Relaxed structures: HfV2O6

In HfV2O6, one V atom in 6 was replaced by Al, Fe or Sb. All runs used one cell of 27 atoms, in which the atoms and the lattice relaxed.

HfV2O6 (C2/m), spin-polarized, relaxed in PBEsol:
{"group": "C2/m", "cell": {"a": 10.459, "b": 3.394, "c": 6.989, "beta": 96.89}, "sites": [["Hf", "2a", 0, 0, 0], ["O", "4i", 0.095, 0.5, 0.1318], ["O", "4i", 0.1288, 0, 0.7991], ["O", "4i", 0.1971, 0, 0.4026], ["V", "4i", 0.2409, 0.5, 0.3205]]}

HfV2O6 (C2/m), spin-polarized, relaxed in r2SCAN:
{"group": "C2/m", "cell": {"a": 10.339, "b": 3.39, "c": 7.051, "beta": 97.75}, "sites": [["Hf", "2a", 0, 0, 0], ["O", "4i", 0.1026, 0.5, 0.1224], ["O", "4i", 0.119, 0, 0.7858], ["O", "4i", 0.1943, 0, 0.3998], ["V", "4i", 0.2465, 0.5, 0.3227]]}

HfV2O6 (C2/m), spin-polarized, relaxed in r2SCAN+rVV10:
{"group": "C2/m", "cell": {"a": 10.112, "b": 3.396, "c": 6.998, "beta": 99.43}, "sites": [["Hf", "2a", 0, 0, 0], ["O", "4i", 0.1011, 0, 0.7657], ["O", "4i", 0.1134, 0.5, 0.1093], ["O", "4i", 0.1977, 0, 0.3922], ["V", "4i", 0.2448, 0, 0.6757]]}

Al substituting for V in HfV2O6 (C2/m), 1 in 6, spin-polarized, relaxed in HSE06:
27
Lattice="0.7261 0 -7.0262 5.2061 -5.0417 0.0287 -5.2061 -5.0417 -0.0287" pbc="T T T"
Hf 0.745 -6.706 -6.999
Hf 0.745 -3.377 -6.999
O 1.623 -8.332 -6.093
O 1.647 -5.042 -6.056
O 1.623 -1.752 -6.093
O -0.835 -6.716 -5.592
O 4.444 -5.042 -5.577
O -0.835 -3.367 -5.592
V -2.271 -6.684 -4.791
V -2.271 -3.399 -4.791
V 3.047 -5.042 -4.729
O -2.81 -5.042 -4.503
O 2.475 -6.753 -4.155
O 2.475 -3.33 -4.155
O -1.818 -6.607 -2.883
O -1.818 -3.477 -2.883
O 3.518 -5.042 -2.807
V 2.946 -6.766 -2.255
V 2.946 -3.318 -2.255
Al -2.137 -5.042 -2.091
O 1.525 -6.706 -1.409
O -3.692 -5.042 -1.38
O 1.525 -3.377 -1.409
O -0.899 -8.344 -0.938
O -0.899 -1.739 -0.938
O -0.887 -5.042 -0.846
Hf -5.151 -5.042 -0.179

Al substituting for V in HfV2O6 (C2/m), 1 in 6, spin-polarized, relaxed in PBEsol:
27
Lattice="0.7586 0 -6.9639 5.1899 -5.0511 0.0031 -5.1899 -5.0511 -0.0031" pbc="T T T"
O 1.636 -8.385 -6.029
O 1.649 -5.051 -6.026
O 1.636 -1.717 -6.029
O -0.779 -6.716 -5.557
O 4.44 -5.051 -5.574
O -0.779 -3.387 -5.557
V -2.228 -6.71 -4.72
V 3.033 -5.051 -4.725
V -2.228 -3.392 -4.72
O -2.771 -5.051 -4.19
O 2.495 -6.744 -4.142
O 2.495 -3.358 -4.142
O -1.739 -6.716 -2.815
O 3.504 -5.051 -2.786
O -1.739 -3.386 -2.815
V 2.959 -6.749 -2.235
Al -2.167 -5.051 -2.225
V 2.959 -3.353 -2.235
O 1.515 -6.736 -1.394
O -3.682 -5.051 -1.391
O 1.515 -3.366 -1.394
O -0.899 -8.387 -0.916
O -0.889 -5.051 -0.913
O -0.899 -1.715 -0.916
Hf -5.083 -5.051 -0.122
Hf -0.021 -6.714 -0.001
Hf -0.021 -3.389 -0.001

Al substituting for V in HfV2O6 (C2/m), 1 in 6, spin-polarized, relaxed in r2SCAN:
27
Lattice="0.7429 0 -7.0566 5.1689 -5.0322 0.0126 -5.1689 -5.0322 -0.0126" pbc="T T T"
Hf 0.747 -6.692 -7.034
Hf 0.747 -3.372 -7.034
O 1.668 -8.328 -6.151
O 1.668 -1.737 -6.151
O 1.68 -5.032 -6.114
O -0.764 -6.69 -5.584
O 4.472 -5.032 -5.591
O -0.764 -3.375 -5.584
V -2.229 -6.672 -4.792
V 3.05 -5.032 -4.761
V -2.229 -3.392 -4.792
O -2.817 -5.032 -4.426
O 2.461 -6.736 -4.189
O 2.461 -3.329 -4.189
O -1.762 -6.62 -2.875
O -1.762 -3.445 -2.875
O 3.512 -5.032 -2.827
V 2.92 -6.744 -2.27
V 2.92 -3.32 -2.27
Al -2.134 -5.032 -2.14
O 1.467 -6.695 -1.452
O 1.467 -3.369 -1.452
O -3.694 -5.032 -1.431
O -0.922 -8.338 -0.908
O -0.922 -1.726 -0.908
O -0.915 -5.032 -0.845
Hf -5.097 -5.032 -0.16

Al substituting for V in HfV2O6 (C2/m), 1 in 6, spin-polarized, relaxed in r2SCAN+rVV10:
27
Lattice="0.8475 0 -7.0186 5.0377 -5.0409 -0.0787 -5.0377 -5.0409 0.0787" pbc="T T T"
Hf 0.844 -6.7 -7.002
Hf 0.844 -3.382 -7.002
O 1.861 -8.364 -6.224
O 1.874 -5.041 -6.199
O 1.861 -1.718 -6.224
O 4.621 -5.041 -5.501
O -0.482 -6.699 -5.391
O -0.482 -3.383 -5.391
V 3.149 -5.041 -4.771
V -1.999 -6.688 -4.705
V -1.999 -3.394 -4.705
O 2.505 -6.742 -4.258
O -2.596 -5.041 -4.308
O 2.505 -3.34 -4.258
O -1.679 -6.663 -2.767
O 3.44 -5.041 -2.805
O -1.679 -3.418 -2.767
V 2.792 -6.748 -2.311
V 2.792 -3.334 -2.311
Al -2.136 -5.041 -2.148
O 1.279 -6.711 -1.609
O 1.279 -3.371 -1.609
O -3.729 -5.041 -1.512
O -1.022 -8.355 -0.781
O -1.022 -1.727 -0.781
O -1.009 -5.041 -0.746
Hf -4.982 -5.041 -0.095

Fe substituting for V in HfV2O6 (C2/m), 1 in 6, spin-polarized, relaxed in HSE06:
27
Lattice="0.7593 0 -7.0343 5.2159 -5.0692 0.0054 -5.2159 -5.0692 -0.0054" pbc="T T T"
Hf 0.784 -6.752 -7.017
Hf 0.784 -3.386 -7.017
O 1.654 -8.408 -6.086
O 1.678 -5.069 -6.075
O 1.654 -1.731 -6.086
O -0.813 -6.784 -5.615
O 4.467 -5.069 -5.58
O -0.813 -3.354 -5.615
V -2.225 -6.746 -4.781
V -2.225 -3.392 -4.781
V 3.055 -5.069 -4.749
O -2.688 -5.069 -4.408
O 2.467 -6.778 -4.187
O 2.467 -3.361 -4.187
O -1.707 -6.765 -2.902
O -1.707 -3.373 -2.902
O 3.522 -5.069 -2.825
V 2.949 -6.776 -2.268
V 2.949 -3.363 -2.268
Fe -2.176 -5.069 -2.175
O 1.517 -6.766 -1.416
O -3.782 -5.069 -1.395
O 1.517 -3.372 -1.416
O -0.924 -8.407 -0.902
O -0.924 -1.732 -0.902
O -0.865 -5.069 -0.818
Hf -5.201 -5.069 -0.112

Fe substituting for V in HfV2O6 (C2/m), 1 in 6, spin-polarized, relaxed in PBEsol:
27
Lattice="0.751 0 -7.0153 5.2133 -5.0572 0.0112 -5.2133 -5.0572 -0.0112" pbc="T T T"
O 1.627 -8.384 -6.059
O 1.651 -5.057 -6.057
O 1.627 -1.731 -6.059
O -0.806 -6.756 -5.641
O 4.432 -5.057 -5.572
O -0.806 -3.359 -5.641
V -2.233 -6.736 -4.774
V -2.233 -3.378 -4.774
V 3.003 -5.057 -4.742
O -2.742 -5.057 -4.33
O 2.466 -6.745 -4.164
O 2.466 -3.37 -4.164
O -1.698 -6.783 -2.893
O -1.698 -3.331 -2.893
O 3.495 -5.057 -2.8
V 2.984 -6.754 -2.247
Fe -2.213 -5.057 -2.213
V 2.984 -3.36 -2.247
O 1.537 -6.78 -1.394
O -3.775 -5.057 -1.365
O 1.537 -3.334 -1.394
O -0.912 -8.41 -0.911
O -0.826 -5.057 -0.886
O -0.912 -1.704 -0.911
Hf 0 -6.727 -0.012
Hf -5.157 -5.057 -0.042
Hf 0 -3.387 -0.012

Fe substituting for V in HfV2O6 (C2/m), 1 in 6, spin-polarized, relaxed in r2SCAN:
27
Lattice="0.7836 0 -7.0708 5.1756 -5.0623 -0.017 -5.1756 -5.0623 0.017" pbc="T T T"
Hf 0.795 -6.741 -7.061
Hf 0.795 -3.383 -7.061
O 1.71 -8.402 -6.157
O 1.71 -1.722 -6.157
O 1.729 -5.062 -6.148
O -0.717 -6.767 -5.601
O 4.507 -5.062 -5.592
O -0.717 -3.358 -5.601
V -2.165 -6.742 -4.787
V 3.066 -5.062 -4.785
V -2.165 -3.383 -4.787
O -2.68 -5.062 -4.365
O 2.46 -6.761 -4.229
O 2.46 -3.364 -4.229
O -1.667 -6.773 -2.89
O -1.667 -3.352 -2.89
O 3.511 -5.062 -2.848
V 2.92 -6.759 -2.29
V 2.92 -3.365 -2.29
Fe -2.181 -5.062 -2.209
O 1.455 -6.762 -1.47
O 1.455 -3.362 -1.47
O -3.789 -5.062 -1.431
O -0.951 -8.406 -0.871
O -0.951 -1.719 -0.871
O -0.898 -5.062 -0.81
Hf -5.147 -5.062 -0.073

Fe substituting for V in HfV2O6 (C2/m), 1 in 6, spin-polarized, relaxed in r2SCAN+rVV10:
27
Lattice="0.8698 0 -7.0487 5.048 -5.061 -0.0947 -5.048 -5.061 0.0947" pbc="T T T"
Hf 0.878 -6.738 -7.042
Hf 0.878 -3.384 -7.042
O 1.889 -8.407 -6.25
O 1.889 -1.715 -6.25
O 1.909 -5.061 -6.244
O 4.642 -5.061 -5.503
O -0.451 -6.772 -5.422
O -0.451 -3.35 -5.422
V 3.148 -5.061 -4.799
V -1.956 -6.741 -4.721
V -1.956 -3.381 -4.721
O 2.492 -6.757 -4.297
O -2.502 -5.061 -4.335
O 2.492 -3.365 -4.297
O -1.61 -6.775 -2.798
O 3.431 -5.061 -2.838
O -1.61 -3.347 -2.798
V 2.798 -6.755 -2.332
V 2.798 -3.367 -2.332
Fe -2.187 -5.061 -2.175
O 1.28 -6.757 -1.618
O 1.28 -3.365 -1.618
O -3.842 -5.061 -1.516
O -1.039 -8.404 -0.763
O -1.039 -1.718 -0.763
O -1.001 -5.061 -0.689
Hf -5.028 -5.061 -0.003

Sb substituting for V in HfV2O6 (C2/m), 1 in 6, spin-polarized, relaxed in HSE06:
27
Lattice="0.9709 0 -7.0327 5.2242 -5.1867 -0.1425 -5.2242 -5.1867 0.1425" pbc="T T T"
Hf -4.153 -5.187 -6.543
O 1.875 -5.187 -6.202
O 1.806 -8.441 -6.088
O 1.806 -1.933 -6.088
O -0.565 -6.919 -5.653
O -0.565 -3.455 -5.653
O 4.674 -5.187 -5.528
V -1.975 -6.955 -4.787
V 3.18 -5.187 -4.802
V -1.975 -3.418 -4.787
O -2.683 -5.187 -4.639
O 2.697 -6.913 -4.262
O 2.697 -3.46 -4.262
O 3.475 -5.187 -2.86
O -1.634 -6.891 -2.844
O -1.634 -3.483 -2.844
V 2.997 -6.912 -2.338
V 2.997 -3.462 -2.338
Sb -2.428 -5.187 -2.186
O 1.538 -6.987 -1.526
O 1.538 -3.387 -1.526
O -0.89 -8.666 -0.861
O -0.901 -5.187 -0.946
O -0.89 -1.707 -0.861
O -3.59 -5.187 -0.693
Hf 0 -6.921 -0.083
Hf 0 -3.453 -0.083

Sb substituting for V in HfV2O6 (C2/m), 1 in 6, spin-polarized, relaxed in PBEsol:
27
Lattice="1.0121 0 -7.1073 5.1278 -5.1555 -0.1871 -5.1278 -5.1555 0.1871" pbc="T T T"
Hf -3.995 -5.155 -6.518
O 1.93 -5.155 -6.321
O 1.8 -8.333 -6.112
O 1.8 -1.978 -6.112
O -0.501 -6.903 -5.738
O -0.501 -3.408 -5.738
O 4.667 -5.155 -5.523
V 3.131 -5.155 -4.881
V -1.887 -6.911 -4.807
O -2.524 -5.155 -4.771
V -1.887 -3.4 -4.807
O 2.704 -6.853 -4.342
O 2.704 -3.458 -4.342
O -1.558 -6.89 -2.868
O 3.361 -5.155 -2.902
O -1.558 -3.421 -2.868
V 2.984 -6.889 -2.397
V 2.984 -3.422 -2.397
Sb -2.596 -5.155 -2.163
O 1.509 -7.027 -1.575
O 1.509 -3.284 -1.575
O -0.881 -5.155 -0.999
O -0.85 -8.672 -0.86
O -0.85 -1.639 -0.86
O -3.394 -5.155 -0.413
Hf -0.036 -6.87 -0.159
Hf -0.036 -3.441 -0.159

Sb substituting for V in HfV2O6 (C2/m), 1 in 6, spin-polarized, relaxed in r2SCAN:
27
Lattice="0.9828 0 -7.1462 5.1328 -5.1431 -0.1662 -5.1328 -5.1431 0.1662" pbc="T T T"
Hf -4.11 -5.143 -6.695
O 1.904 -5.143 -6.358
O 1.776 -8.331 -6.15
O 1.776 -1.956 -6.15
O -0.542 -6.918 -5.751
O -0.542 -3.368 -5.751
O 4.698 -5.143 -5.53
V 3.156 -5.143 -4.89
V -1.934 -6.888 -4.842
O -2.441 -5.143 -4.753
V -1.934 -3.398 -4.842
O 2.633 -6.847 -4.354
O 2.633 -3.44 -4.354
O -1.574 -6.859 -2.901
O 3.445 -5.143 -2.946
O -1.574 -3.427 -2.901
V 2.956 -6.868 -2.422
V 2.956 -3.418 -2.422
Sb -2.583 -5.143 -2.156
O 1.493 -6.989 -1.578
O 1.493 -3.297 -1.578
O -0.897 -5.143 -0.994
O -0.859 -8.654 -0.874
O -0.859 -1.632 -0.874
O -3.39 -5.143 -0.403
Hf -0.018 -6.845 -0.134
Hf -0.018 -3.441 -0.134

Sb substituting for V in HfV2O6 (C2/m), 1 in 6, spin-polarized, relaxed in r2SCAN+rVV10:
27
Lattice="1.0109 0 -7.1393 5.0899 -5.1315 -0.1929 -5.0899 -5.1315 0.1929" pbc="T T T"
Hf -4.031 -5.132 -6.637
O 1.95 -5.132 -6.379
O 1.818 -8.306 -6.167
O 1.818 -1.957 -6.167
O -0.471 -6.894 -5.714
O -0.471 -3.369 -5.714
O 4.725 -5.132 -5.499
V 3.169 -5.132 -4.894
V -1.872 -6.874 -4.819
V -1.872 -3.389 -4.819
O -2.401 -5.132 -4.745
O 2.637 -6.83 -4.368
O 2.637 -3.433 -4.368
O -1.55 -6.837 -2.874
O 3.427 -5.132 -2.949
O -1.55 -3.426 -2.874
V 2.926 -6.854 -2.435
V 2.926 -3.409 -2.435
Sb -2.597 -5.132 -2.156
O 1.452 -6.985 -1.617
O 1.452 -3.278 -1.617
O -0.904 -5.132 -0.992
O -0.875 -8.641 -0.845
O -0.875 -1.622 -0.845
O -3.359 -5.132 -0.391
Hf -0.028 -6.827 -0.149
Hf -0.028 -3.436 -0.149
